Trigonal CsRb3Gd4O8 from first principles

This crystal was derived from RbGdSe2 (R-3m) by replacing 25% of the Rb by Cs in an ordered pattern, then replacing Se by O.

PBEsol: plane-wave DFT, gave the structure
HSE06: hybrid DFT, relaxed for itself
MACE-MPA-0: machine-learned potential, relaxed for itself

Computing times, on virtual CPUs of a shared AMD EPYC server
Method | k-points | One run
PBEsol | 5×5×5 | 2.3 min on 1 CPU
r2SCAN | 5×5×5 | 55 s on 2 CPUs
HSE06 | 2×2×2 | 61 s on 2 CPUs
HSE12 | 2×2×2 | 66 s on 2 CPUs
MACE-MPA-0 | n/a | under 1 s on 1 CPU
One run is the wall time to compute the 16-atom cell from scratch, at fixed geometry with those k-points, plus any analysis of its bands, orbitals and charges, which differs between methods. Semilocal runs correct the energies, forces and stresses of HSE06 and HSE12 for a coarse k-mesh, and a single run's time leaves them out.

PBEsol: Without U the 4f levels lie too near the Fermi level. HSE06: An open 4f shell can settle in one of several states, which need not be the lowest. The HSE06 k-mesh is coarse, which can put its gap about 0.05 eV off. Bulk CsRb3Gd4O8 was computed with parallel spins. At its relaxed geometry under PBEsol, the lower of two antiparallel starts ends within 15 meV per magnetic atom, so the true order is left open.

Band gap (eV): PBEsol gives 2.55, HSE06 gives 4.25
Formation energy (eV/atom): PBEsol gives −2.696, HSE06 gives −2.651, MACE-MPA-0 gives −2.749
Spin moment per atom (μB): PBEsol gives 1.75, HSE06 gives 1.75
Volume per atom (Å³): PBEsol gives 17.64, HSE06 gives 18.15, MACE-MPA-0 gives 18.52
Bulk modulus (GPa): PBEsol gives 83, HSE06 gives 81, MACE-MPA-0 gives 74
Harmonic-mean electron mass (m_e): PBEsol gives 0.526, HSE06 gives 0.536

In PBEsol the valence edge is mainly O p and Gd f.

At 0 K, PBEsol finds no imaginary vibration at the zone centre.

data_CsRb3Gd4O8
_symmetry_space_group_name_H-M 'R-3m'
_symmetry_Int_Tables_number 166
_cell_length_a 7.054
_cell_length_b 7.054
_cell_length_c 19.651
_cell_angle_alpha 90
_cell_angle_beta 90
_cell_angle_gamma 120
loop_
_atom_site_label
_atom_site_fract_x
_atom_site_fract_y
_atom_site_fract_z
O1 0.1671 0.3342 0.1086
O2 0 0 0.226
Cs1 0 0 0
Rb1 0 0.5 0
Gd1 0 0.5 0.5
Gd2 0 0 0.5